Relaxed structures: TiRuIrAl

In TiRuIrAl, every Ru atom was replaced by Cu or Ag. Each began in the structure of TiRuIrAl, and the atoms and the lattice relaxed within its symmetry.

TiRuIrAl (F-43m), relaxed in LDA (Quantum ESPRESSO):
{"group": "F-43m", "cell": {"a": 5.992}, "sites": [["Al", "4d", 0.25, 0.25, 0.75], ["Ir", "4b", 0, 0, 0.5], ["Ru", "4a", 0, 0, 0], ["Ti", "4c", 0.25, 0.25, 0.25]]}

TiRuIrAl (F-43m), relaxed in SCAN (GPAW):
{"group": "F-43m", "cell": {"a": 6.032}, "sites": [["Al", "4d", 0.25, 0.25, 0.75], ["Ir", "4b", 0, 0, 0.5], ["Ru", "4a", 0, 0, 0], ["Ti", "4c", 0.25, 0.25, 0.25]]}

TiCuIrAl (F-43m), relaxed in PBEsol (VASP):
{"group": "F-43m", "cell": {"a": 6.038}, "sites": [["Al", "4d", 0.25, 0.25, 0.75], ["Cu", "4a", 0, 0, 0], ["Ir", "4b", 0, 0, 0.5], ["Ti", "4c", 0.25, 0.25, 0.25]]}

TiCuIrAl (F-43m), relaxed in LDA (Quantum ESPRESSO):
{"group": "F-43m", "cell": {"a": 5.985}, "sites": [["Al", "4d", 0.25, 0.25, 0.75], ["Cu", "4a", 0, 0, 0], ["Ir", "4b", 0, 0, 0.5], ["Ti", "4c", 0.25, 0.25, 0.25]]}

TiAgIrAl (F-43m), relaxed in LDA (Quantum ESPRESSO):
{"group": "F-43m", "cell": {"a": 6.16}, "sites": [["Ag", "4a", 0, 0, 0], ["Al", "4d", 0.25, 0.25, 0.75], ["Ir", "4b", 0, 0, 0.5], ["Ti", "4c", 0.25, 0.25, 0.25]]}

TiAgIrAl (F-43m), relaxed in SCAN (GPAW):
{"group": "F-43m", "cell": {"a": 6.207}, "sites": [["Ag", "4a", 0, 0, 0], ["Al", "4d", 0.25, 0.25, 0.75], ["Ir", "4b", 0, 0, 0.5], ["Ti", "4c", 0.25, 0.25, 0.25]]}

TiAgIrAl (F-43m), held on the lattice of TiRuIrAl, relaxed in PBEsol (VASP):
{"group": "F-43m", "cell": {"a": 6.037}, "sites": [["Ag", "4a", 0, 0, 0], ["Al", "4d", 0.25, 0.25, 0.75], ["Ir", "4b", 0, 0, 0.5], ["Ti", "4c", 0.25, 0.25, 0.25]]}

TiAgIrAl (F-43m), held on the lattice of TiRuIrAl, relaxed in LDA (Quantum ESPRESSO):
{"group": "F-43m", "cell": {"a": 5.992}, "sites": [["Ag", "4a", 0, 0, 0], ["Al", "4d", 0.25, 0.25, 0.75], ["Ir", "4b", 0, 0, 0.5], ["Ti", "4c", 0.25, 0.25, 0.25]]}
